Relaxed structures: YLuCl2Br4

Biaxial strain was applied to YLuCl2Br4 in the (001) plane. Positive strain is tensile. Indices refer to the conventional cell of the ordered crystal (C2). The atoms and the rest of the lattice relaxed, so that the only stress is the imposed one.

YLuCl2Br4 (C2), -0.75% biaxial strain in the (001) plane, relaxed in HSE06+D3 (VASP):
{"group": "C2", "cell": {"a": 7.043, "b": 11.866, "c": 6.983, "beta": 108.82}, "sites": [["Br", "4c", 0.2427, 0.1742, 0.7604], ["Br", "4c", 0.2486, 0.8236, 0.7599], ["Cl", "4c", 0.203, 0.0022, 0.223], ["Lu", "2a", 0, 0.1648, 0], ["Y", "2a", 0, 0.8353, 0]]}

YLuCl2Br4 (C2), -0.75% biaxial strain in the (001) plane, relaxed in rev-vdW-DF2 (VASP):
{"group": "C2", "cell": {"a": 6.944, "b": 11.695, "c": 6.713, "beta": 109.65}, "sites": [["Br", "4c", 0.2427, 0.1686, 0.7508], ["Br", "4c", 0.25, 0.8285, 0.7497], ["Cl", "4c", 0.2148, 0.0029, 0.2352], ["Lu", "2a", 0, 0.1649, 0], ["Y", "2a", 0, 0.8351, 0]]}

YLuCl2Br4 (C2), -0.75% biaxial strain in the (001) plane, relaxed in r2SCAN+D3(BJ) (VASP):
{"group": "C2", "cell": {"a": 6.971, "b": 11.723, "c": 6.733, "beta": 109.54}, "sites": [["Br", "4c", 0.2419, 0.1699, 0.7522], ["Br", "4c", 0.2496, 0.8272, 0.7513], ["Cl", "4c", 0.2116, 0.003, 0.2334], ["Lu", "2a", 0, 0.1649, 0], ["Y", "2a", 0, 0.835, 0]]}

YLuCl2Br4 (C2), +0.75% biaxial strain in the (001) plane, relaxed in HSE06+D3 (VASP):
{"group": "C2", "cell": {"a": 7.15, "b": 12.045, "c": 6.962, "beta": 109.17}, "sites": [["Br", "4c", 0.2409, 0.1766, 0.7617], ["Br", "4c", 0.2468, 0.8212, 0.761], ["Cl", "4c", 0.1972, 0.0022, 0.2236], ["Lu", "2a", 0, 0.1644, 0], ["Y", "2a", 0, 0.8356, 0]]}

YLuCl2Br4 (C2), +0.75% biaxial strain in the (001) plane, relaxed in rev-vdW-DF2 (VASP):
{"group": "C2", "cell": {"a": 7.049, "b": 11.872, "c": 6.689, "beta": 110.03}, "sites": [["Br", "4c", 0.2412, 0.1708, 0.7523], ["Br", "4c", 0.2483, 0.8263, 0.751], ["Cl", "4c", 0.2089, 0.0029, 0.2361], ["Lu", "2a", 0, 0.1645, 0], ["Y", "2a", 0, 0.8355, 0]]}

YLuCl2Br4 (C2), +0.75% biaxial strain in the (001) plane, relaxed in r2SCAN+D3(BJ) (VASP):
{"group": "C2", "cell": {"a": 7.076, "b": 11.9, "c": 6.71, "beta": 109.87}, "sites": [["Br", "4c", 0.2404, 0.1722, 0.7536], ["Br", "4c", 0.2481, 0.8249, 0.7528], ["Cl", "4c", 0.2057, 0.0029, 0.2343], ["Lu", "2a", 0, 0.1644, 0], ["Y", "2a", 0, 0.8354, 0]]}

YLuCl2Br4 (C2), +1.5% biaxial strain in the (001) plane, relaxed in HSE06+D3 (VASP):
{"group": "C2", "cell": {"a": 7.203, "b": 12.135, "c": 6.953, "beta": 109.35}, "sites": [["Br", "4c", 0.24, 0.1778, 0.7623], ["Br", "4c", 0.2458, 0.82, 0.7616], ["Cl", "4c", 0.1943, 0.0022, 0.224], ["Lu", "2a", 0, 0.1642, 0], ["Y", "2a", 0, 0.8358, 0]]}

YLuCl2Br4 (C2), +1.5% biaxial strain in the (001) plane, relaxed in rev-vdW-DF2 (VASP):
{"group": "C2", "cell": {"a": 7.102, "b": 11.96, "c": 6.677, "beta": 110.2}, "sites": [["Br", "4c", 0.2405, 0.1719, 0.753], ["Br", "4c", 0.2475, 0.8252, 0.7516], ["Cl", "4c", 0.2058, 0.0029, 0.2366], ["Lu", "2a", 0, 0.1644, 0], ["Y", "2a", 0, 0.8357, 0]]}

YLuCl2Br4 (C2), +1.5% biaxial strain in the (001) plane, relaxed in r2SCAN+D3(BJ) (VASP):
{"group": "C2", "cell": {"a": 7.129, "b": 11.988, "c": 6.698, "beta": 110.03}, "sites": [["Br", "4c", 0.2397, 0.1734, 0.7543], ["Br", "4c", 0.2472, 0.8237, 0.7532], ["Cl", "4c", 0.2025, 0.0029, 0.2348], ["Lu", "2a", 0, 0.1643, 0], ["Y", "2a", 0, 0.8356, 0]]}

YLuCl2Br4 (C2), +1.5% biaxial strain in the (001) plane, other dimensions held, relaxed in HSE06+D3 (VASP):
{"group": "C2", "cell": {"a": 7.203, "b": 12.135, "c": 6.982, "beta": 109.25}, "sites": [["Br", "4c", 0.2401, 0.178, 0.763], ["Br", "4c", 0.2458, 0.8197, 0.7624], ["Cl", "4c", 0.1939, 0.0022, 0.2227], ["Lu", "2a", 0, 0.1643, 0], ["Y", "2a", 0, 0.8358, 0]]}

YLuCl2Br4 (C2), +1.5% biaxial strain in the (001) plane, other dimensions held, relaxed in rev-vdW-DF2 (VASP):
{"group": "C2", "cell": {"a": 7.102, "b": 11.96, "c": 6.713, "beta": 110.12}, "sites": [["Br", "4c", 0.2402, 0.1723, 0.7537], ["Br", "4c", 0.2473, 0.8248, 0.7524], ["Cl", "4c", 0.2054, 0.0029, 0.2352], ["Lu", "2a", 0, 0.1644, 0], ["Y", "2a", 0, 0.8356, 0]]}

YLuCl2Br4 (C2), +1.5% biaxial strain in the (001) plane, other dimensions held, relaxed in r2SCAN+D3(BJ) (VASP):
{"group": "C2", "cell": {"a": 7.129, "b": 11.988, "c": 6.733, "beta": 110.0}, "sites": [["Br", "4c", 0.2393, 0.1737, 0.755], ["Br", "4c", 0.2468, 0.8234, 0.7539], ["Cl", "4c", 0.2023, 0.0029, 0.2334], ["Lu", "2a", 0, 0.1644, 0], ["Y", "2a", 0, 0.8356, 0]]}
